Trigonal BeZn4SeTe4 from first principles

BeZn4SeTe4 was derived from HgZn4SeTe4 (R3m; itself made from ZnTe by substitution) by replacing Hg by Be.

The geometry is from r2SCAN (our DFT code, 500 eV cutoff) under symmetry constraints. Single-point runs followed with the hybrid HSE06 (VASP).

Computing times, on virtual CPUs of a shared AMD EPYC server
Method | k-points | One run
r2SCAN (our DFT code) | 7×7×7 | 2.3 min on 1 CPU
OFR2 (VASP) | 7×7×7 | not given
HSE06 (VASP) | 4×4×4 | not given
HISS+SOC (our DFT code) | 4×4×4 | 3.1 min on 12 CPUs
One run is the wall time to compute the 10-atom cell from scratch, at fixed geometry with those k-points, plus any analysis of its bands, orbitals and charges, which differs between methods.

In a related crystal, the mean lattice thermal conductivity at 300 K still moved with a new fit of force constants to other supercells, with denser k-meshes, and a denser mesh of phonons. Spin-orbit coupling is left out of the properties listed below, though the crystal holds Te. For the thermal conductivity, force constants were fitted to randomly displaced supercells, with k-meshes of their own, for the phonons' Boltzmann equation with three-phonon, four-phonon and isotope scattering. The crystal is perfect, ordered and at its 0 K volume, and conduction and scattering by electrons are left out. With r2SCAN or PBEsol, half of about 90 measured crystals came within a fifth and nine in ten within a factor of 2, not counting the softest and most anharmonic, for which no value is given. A random alloy can conduct several times less than an ordered one, and tens of times less if its masses differ widely. A learned potential lacks long-range dipole forces, and is typically 10 to 25% from DFT.

data_BeZn4SeTe4
_symmetry_space_group_name_H-M 'R3m'
_symmetry_Int_Tables_number 160
_cell_length_a 4.201
_cell_length_b 4.201
_cell_length_c 51.455
_cell_angle_alpha 90
_cell_angle_beta 90
_cell_angle_gamma 120
loop_
_atom_site_label
_atom_site_fract_x
_atom_site_fract_y
_atom_site_fract_z
Zn1 0 0 0.1008
Zn2 0 0 0.496
Zn3 0 0 0.899
Zn4 0 0 0.3021
Se1 0 0 0.4484
Te1 0 0 0.0493
Te2 0 0 0.8479
Te3 0 0 0.251
Te4 0 0 0.654
Be1 0 0 0.7015

At 0 K, r2SCAN finds no imaginary vibration at the zone centre.

Property | r2SCAN | HSE06
Band gap (eV) | 1.36 | 1.84
Formation energy (eV/atom) | −0.574 | n/a
Volume per atom (Å³) | 26.21 | n/a
Mean lattice thermal conductivity at 300 K (W/(m K)) | 11.01 | n/a

In r2SCAN the gap is direct; the valence edge is mainly Te p. The machine-learned potential PET-OMAD-S+D3(BJ) disagrees on the formation energy, giving −0.342 eV/atom. PBEsol in our DFT code disagrees on the formation energy, giving −0.418 eV/atom.